Trigonal RbBrI6 from first principles

RbBrI6 was derived from CsBrCl6 (C2/m) by replacing Cl by I, then replacing Cs by Rb.

Method
Structure relaxed by PBEsol in the program GPAW. Also run on that structure: the hybrid HSE06 (Quantum ESPRESSO). Relaxed separately: r2SCAN (VASP).

Computing times, on virtual CPUs of a shared AMD EPYC server
Method | k-points | One run
PBEsol (GPAW) | 4×4×4 | 2.7 min on 2 CPUs
r2SCAN (VASP) | 4×4×4 | not given
HSE06 (Quantum ESPRESSO) | 2×2×2 | not given
DD-RSH-CAM (VASP) | 2×2×2 | not given
HSE06+BSE (VASP) | 4×4×4 | not given
One run is the wall time to compute the 8-atom cell from scratch, at fixed geometry with those k-points, plus any analysis of its bands, orbitals and charges, which differs between methods. One run of DD-RSH-CAM (VASP) leaves out the run for its permittivity. The time of a method with +BSE in its name includes its semilocal bands and screening, but not the run whose gap it borrows.

A machine-learned potential finds that this structure, once disturbed, distorts and gains at least 40 meV per atom. The HSE06 k-mesh misses a band edge, which was reached by a step of 0.29 eV along the PBEsol bands. Spin-orbit coupling is left out of the properties listed below, though the crystal holds I. The formation energy's elemental references include the Br2 molecule and the I2 molecule. Optical values are for the mean permittivity over polarisations, from direct transitions, broadened by 0.1 eV or more, and lack excitons, local fields and phonons. They have a k-mesh of their own (6×6×6), which can leave them a few per cent off. For HSE06 they come from the transitions of PBEsol, all moved by the difference between the direct gaps, which can jump by a few tenths of an eV where that gap changes its k-point or its bands. The onset of absorption is not the band gap. In tests on known crystals, it was typically 23% too low in PBEsol and 8% too low in r2SCAN, but 9% too high with the hybrid HSE06.

Properties
Band gap (eV): PBEsol gives 0.69, HSE06 gives 1.77, r2SCAN gives 1.24
Formation energy (eV/atom): PBEsol gives −0.654, r2SCAN gives −0.662
Volume per atom (Å³): PBEsol gives 45.91, r2SCAN gives 49.37
Onset of strong absorption (10 per μm), in eV: PBEsol gives 1.42, HSE06 gives 2.31, r2SCAN gives 1.76

In PBEsol the gap is indirect; the valence edge is mainly I p; the conduction edge is mainly I p. Local-orbital LDA in the program SIESTA disagrees on the formation energy, giving −0.888 eV/atom. LDA in the program Quantum ESPRESSO disagrees on the volume per atom, giving 41.82 Å³. The machine-learned potential SevenNet-l3i5 has no result, as it relaxes the parent to another structure. Excitons were added by the Bethe-Salpeter equation (HSE06+BSE, in VASP), on r2SCAN bands moved rigidly to the gap of HSE06. In tests, such excitons' binding energies lay 10 to 90% above those of published calculations. The ions are held still. In a polar crystal their screening weakens the real binding, at times severalfold if it is well under 1 eV. HSE06's gap is often 1 to 3 eV too narrow in a wide-gap crystal, and about 1 eV in a thin film, which puts the excitons too low by as much, and an index up to 15% too high. In HSE06+BSE, the lowest direct exciton's binding energy is 0.69 eV, the lowest bright exciton's energy is 1.59 eV and the onset of strong absorption is 1.62 eV. The binding energy counts from the smallest direct gap, and that exciton is dark or weak.

Stability
At 0 K, PBEsol finds it unstable, with imaginary vibration at the zone centre (down to 36i cm⁻¹).

Structure
Trigonal, R-3m (No. 166, hexagonal axes), with a = 11.749 Å, c = 9.218 Å
I 18h (0.2437, 0.1218, 0.279)
Br 3b (0, 0, 1/2)
Rb 3a (0, 0, 0)